Relaxed structures: BaZnAsF

The amount of Te in BaZnAsF was varied, by putting it in place of one As atom in cells of 32 and 16 atoms. In each cell the atoms and the lattice relaxed.

Te substituting for As in BaZnAsF (P4/nmm), 12.5% Te, relaxed in r2SCAN:
{"group": "I4mm", "cell": {"a": 8.645, "c": 18.737}, "sites": [["As", "2a", 0, 0, 0.9206], ["As", "4b", 0, 0.5, 0.4214], ["As", "8c", 0.2482, 0.2482, 0.0765], ["Ba", "2a", 0, 0, 0.1688], ["Ba", "2a", 0, 0, 0.6636], ["Ba", "4b", 0, 0.5, 0.1696], ["Ba", "8c", 0.246, 0.246, 0.8304], ["F", "8d", 0, 0.2478, 0.748], ["F", "8d", 0, 0.2506, 0.2509], ["Te", "2a", 0, 0, 0.4237], ["Zn", "8d", 0, 0.245, 0.9981], ["Zn", "8d", 0, 0.2742, 0.5065]]}

Te substituting for As in BaZnAsF (P4/nmm), 12.5% Te, relaxed in PBEsol:
{"group": "I4mm", "cell": {"a": 8.557, "c": 18.425}, "sites": [["As", "2a", 0, 0, 0.9189], ["As", "4b", 0, 0.5, 0.4194], ["As", "8c", 0.248, 0.248, 0.0782], ["Ba", "2a", 0, 0, 0.1682], ["Ba", "2a", 0, 0, 0.6629], ["Ba", "4b", 0, 0.5, 0.1692], ["Ba", "8c", 0.246, 0.246, 0.8309], ["F", "8d", 0, 0.2477, 0.7479], ["F", "8d", 0, 0.2505, 0.251], ["Te", "2a", 0, 0, 0.4233], ["Zn", "8d", 0, 0.2454, 0.9981], ["Zn", "8d", 0, 0.2738, 0.5063]]}

Te substituting for As in BaZnAsF (P4/nmm), 25% Te, relaxed in r2SCAN:
{"group": "I4mm", "cell": {"a": 6.253, "c": 18.269}, "sites": [["As", "2a", 0, 0, 0.9199], ["As", "4b", 0, 0.5, 0.0759], ["Ba", "2a", 0, 0, 0.1703], ["Ba", "2a", 0, 0, 0.6644], ["Ba", "4b", 0, 0.5, 0.3286], ["F", "8c", 0.2493, 0.2493, 0.749], ["Te", "2a", 0, 0, 0.4221], ["Zn", "8c", 0.231, 0.231, 0.0046]]}

Te substituting for As in BaZnAsF (P4/nmm), 25% Te, relaxed in PBEsol:
{"group": "I4mm", "cell": {"a": 6.19, "c": 17.943}, "sites": [["As", "2a", 0, 0, 0.9174], ["As", "4b", 0, 0.5, 0.0775], ["Ba", "2a", 0, 0, 0.1699], ["Ba", "2a", 0, 0, 0.6638], ["Ba", "4b", 0, 0.5, 0.3293], ["F", "8c", 0.2494, 0.2494, 0.7491], ["Te", "2a", 0, 0, 0.4216], ["Zn", "8c", 0.2308, 0.2308, 0.0043]]}
